Relaxed structures: Mg2Pd2Ga3

The outermost plane of Ga on both faces of a (001) film of Mg2Pd2Ga3 was replaced by Al, Zn or In. The film has 14 atoms in its cell. They relaxed, at the in-plane lattice that an earlier step gave it.

A (001) film of Mg2Pd2Ga3, about 12 Å thick (on the ordered crystal's own axes), relaxed in PBEsol:
14
Lattice="5.0777 -0.0003 0 -1.6368 3.7343 0 0 0 24.8528" pbc="T T F"
Ga 1.337 2.812 6.771
Mg 3.942 1.728 7.994
Pd 1.467 0.643 8.076
Ga 1.338 2.812 9.411
Mg 0.335 0.147 10.622
Pd 2.793 1.224 10.648
Ga 1.363 2.823 12.139
Ga 4.091 1.793 12.714
Mg 1.677 0.735 14.231
Pd 2.661 3.392 14.205
Ga 4.116 1.804 15.442
Pd 0.546 0.239 16.777
Mg 1.512 2.888 16.859
Ga 4.117 1.804 18.082

A (001) film of Mg2Pd2Ga3, about 12 Å thick (on the ordered crystal's own axes), with Al for the outermost Ga, relaxed in PBEsol:
14
Lattice="5.0777 -0.0003 0 -1.6368 3.7343 0 0 0 24.3095" pbc="T T F"
Al 1.364 2.824 6.537
Pd 1.501 0.658 7.748
Mg 3.96 1.736 7.748
Ga 1.317 2.803 9.155
Mg 0.336 0.147 10.341
Pd 2.795 1.225 10.371
Ga 1.366 2.825 11.869
Ga 4.088 1.792 12.441
Pd 2.659 3.391 13.938
Mg 1.677 0.735 13.968
Ga 4.136 1.813 15.155
Pd 0.512 0.224 16.561
Mg 1.494 2.88 16.561
Al 4.09 1.793 17.772

A (001) film of Mg2Pd2Ga3, about 12 Å thick (on the ordered crystal's own axes), with Zn for the outermost Ga, relaxed in PBEsol:
14
Lattice="5.0777 -0.0003 0 -1.6368 3.7343 0 0 0 24.3095" pbc="T T F"
Zn 1.311 2.8 6.482
Mg 3.916 1.716 7.65
Pd 1.443 0.633 7.781
Ga 1.285 2.789 9.094
Mg 0.315 0.138 10.318
Pd 2.778 1.218 10.337
Ga 1.375 2.828 11.893
Ga 4.079 1.788 12.417
Mg 1.698 0.744 13.992
Pd 2.675 3.398 13.972
Ga 4.169 1.827 15.215
Pd 0.57 0.25 16.529
Mg 1.538 2.9 16.66
Zn 4.143 1.816 17.828

A (001) film of Mg2Pd2Ga3, about 12 Å thick (on the ordered crystal's own axes), with In for the outermost Ga, relaxed in PBEsol:
14
Lattice="5.0777 -0.0003 0 -1.6368 3.7343 0 0 0 24.3095" pbc="T T F"
In 1.495 2.881 6.173
Pd 1.461 0.64 7.829
Mg 3.996 1.751 7.795
Ga 1.388 2.834 9.079
Mg 0.364 0.159 10.372
Pd 2.819 1.236 10.366
Ga 1.358 2.821 11.854
Ga 4.096 1.795 12.456
Mg 1.649 0.723 13.937
Pd 2.635 3.381 13.944
Ga 4.066 1.782 15.231
Pd 0.552 0.242 16.481
Mg 1.458 2.865 16.515
In 3.958 1.735 18.137
